Crystal record: Bi3RuFe2O9 (C2/m)

The starting structure is that of BiFeO3 (R-3m), with 1/3 of the Fe replaced by Ru in one ordered arrangement.

How was it computed?
VASP relaxed the cell in r2SCAN, with PBE PAW potentials (O, Fe, Ru_pv, Bi_d), a 520 eV cutoff, Gaussian smearing of 0.1 eV. A copy was also relaxed with PBEsol (VASP).

Computing times, on virtual CPUs of a shared Intel Xeon server
Method | k-points | One run
r2SCAN (VASP) | 8×8×3 | 11 min on 16 CPUs
PBEsol (VASP) | 8×8×3 | 4.2 min on 16 CPUs
rSCAN (VASP) | 8×8×3 | 9.2 min on 16 CPUs
SCAN+rVV10 (VASP) | 8×8×3 | 38 min on 16 CPUs
HSE06 (VASP) | 5×5×2 | 2.7 h on 16 CPUs
One run is the wall time to compute the 15-atom cell from scratch, at fixed geometry with those k-points, plus any analysis of its bands, orbitals and charges, which differs between methods.

A machine-learned potential finds that this structure, once disturbed, distorts and gains at least 90 meV per atom. r2SCAN tends to overstate a metal's moments. Optical values are for the mean permittivity over polarisations, from direct transitions, broadened by 0.1 eV or more, and lack excitons, local fields and phonons. They have a k-mesh of their own (12×12×4), which can leave them a few per cent off. Free electrons have Gaussian fillings of 0.2 eV here, and an assumed damping of 0.1 eV. In tests on transparent crystals, the index at 589 nm was typically 11% too high in PBEsol and 6% too high in r2SCAN. In tests on known metals, the reflectance of orange or red light was typically 5 points off, but up to 30 in coloured ones such as copper and gold. Where d or f shells are partly filled, semilocal DFT can put their empty levels several eV too low, or make an insulator a metal, and the spectrum is then far off. Bulk Bi3RuFe2O9 was computed with parallel spins. At its relaxed geometry under PBEsol, one antiparallel start ends about 145 meV per magnetic atom higher, and no other order was tried. That test may not hold for r2SCAN, which finds much larger moments.

Where are the atoms?
The crystal is monoclinic (C2/m). Its primitive cell in POSCAR format:
Bi3RuFe2O9
1.0
2.8285 -2.8136 0.069
2.8285 2.8136 0.069
0.1731 0 11.9448
O Fe Ru Bi
9 2 1 3
Direct
0.3973 0.954 0.8294
0.954 0.3973 0.8294
0.5 0.5 0
0.5 0 0.5
0 0.5 0.5
0.4456 0.4456 0.6678
0.6027 0.046 0.1706
0.046 0.6027 0.1706
0.5544 0.5544 0.3322
0.477 0.477 0.8372
0.523 0.523 0.1628
0.5 0.5 0.5
0 0 0
0.0642 0.0642 0.6802
0.9358 0.9358 0.3198

What does the calculation predict?
Method | Formation energy (eV/atom) | Spin moment per atom (μB) | Volume per atom (Å³) | Reflectance at 589 nm (%)
r2SCAN | −1.205 | 0.74 | 12.67 | 20.8
PBEsol | n/a | 0.45 | n/a | n/a

It has no band gap in r2SCAN, and the states at the Fermi level are mainly Fe d and Ru d. PBEsol+DMFT in the program w2dynamics has no result, as it moved more charge than its fixed density allows.

What is known of its stability?
At 0 K, the machine-learned potential SevenNet-0 finds it unstable, with imaginary vibration at the zone centre (down to 181i cm⁻¹).